Computed properties of KNaNpCl6 (Cm)

This crystal was modelled from K2PuCl6 (C2/m) by replacing 50% of the K by Na in an ordered pattern, then replacing Pu by Np.

The geometry is from PBEsol (VASP, 500 eV cutoff) under symmetry constraints. Single-point runs followed with the hybrid HSE06 (VASP).

Computing times, on virtual CPUs of a shared Intel Xeon server
Method | k-points | One run
PBEsol (VASP) | 5×5×5 | 4.3 min on 12 CPUs
r2SCAN (VASP) | 5×5×5 | 10 min on 8 CPUs
N12-SX (VASP) | 2×2×2 | 3.5 min on 16 CPUs
HSE06 (VASP) | 2×2×2 | 3.9 min on 16 CPUs
One run is the wall time to compute the 9-atom cell from scratch, at fixed geometry with those k-points, plus any analysis of its bands, orbitals and charges, which differs between methods. Semilocal runs correct the energies, forces and stresses of N12-SX (VASP) and HSE06 (VASP) for a coarse k-mesh, and a single run's time leaves them out.

A machine-learned potential finds that this structure, once disturbed, distorts and gains at least 7 meV per atom. The last PBEsol run on this cell left a force of 0.06 eV/Å, so it isn't at rest in the electronic state that this run found. In compounds of U, Np and Pu the orbital moment opposes the spin and is usually the larger, so a spin moment doesn't compare with a measured moment. Spin-orbit coupling is left out of the properties listed below, though it is strong in a 5f shell. Spin-orbit coupling splits 5f bands by about 1 eV, so the gaps, masses and densities of states of a method without it are rough. PBEsol: Without a Hubbard U, the 5f levels lie too near the Fermi level, and PBEsol's volumes for magnetic 5f compounds are typically 4 to 5% below the measured ones. HSE06: A partly filled 5f shell can settle in one of several states, which need not be the lowest, nor the same in every cell. The HSE06 k-mesh is coarse, which can put its gap about 0.1 eV off. The spins were started parallel, and another order may lie lower.

Property | PBEsol | HSE06
Band gap (eV) | n/a | 3.60
Formation energy (eV/atom) | −1.728 | n/a
Spin moment per atom (μB) | 0.33 | 0.33
Volume per atom (Å³) | 29.48 | n/a

r2SCAN in the program VASP disagrees on the band gap, giving 1.14 eV. The machine-learned potential MACE-MPA-0 disagrees on the volume per atom, giving 34.09 Å³.

At 0 K, the machine-learned potential MACE-MPA-0 finds almost no stiffness against one strain.

The crystal is monoclinic (Cm). Its primitive cell in POSCAR format:
KNaNpCl6
1.0
-7.1495 -0.0221 -0.0338
-3.45 6.2621 -0.0338
3.3798 -1.9897 -5.8936
Cl Na K Np
6 1 1 1
Direct
0.2319 0.2319 0.0797
0.7609 0.7609 0.8724
0.829 0.3004 0.3211
0.1969 0.6792 0.71
0.6792 0.1969 0.71
0.3004 0.829 0.3211
0.2464 0.2464 0.6916
0.755 0.755 0.292
0.0003 0.0003 0.0021